Relaxed structures: Sr6CN2Se

In Sr6CN2Se, every Se atom was replaced by S or Te. Each began in the structure of Sr6CN2Se, and the atoms and the lattice relaxed within its symmetry.

Sr6CN2Te (P4/mmm), held on the lattice of Sr6CN2Se, relaxed in PBEsol (VASP):
{"group": "P4/mmm", "cell": {"a": 4.971, "c": 10.047}, "sites": [["C", "1a", 0, 0, 0], ["N", "2h", 0.5, 0.5, 0.252], ["Sr", "1c", 0.5, 0.5, 0], ["Sr", "1d", 0.5, 0.5, 0.5], ["Sr", "4i", 0, 0.5, 0.2186], ["Te", "1b", 0, 0, 0.5]]}
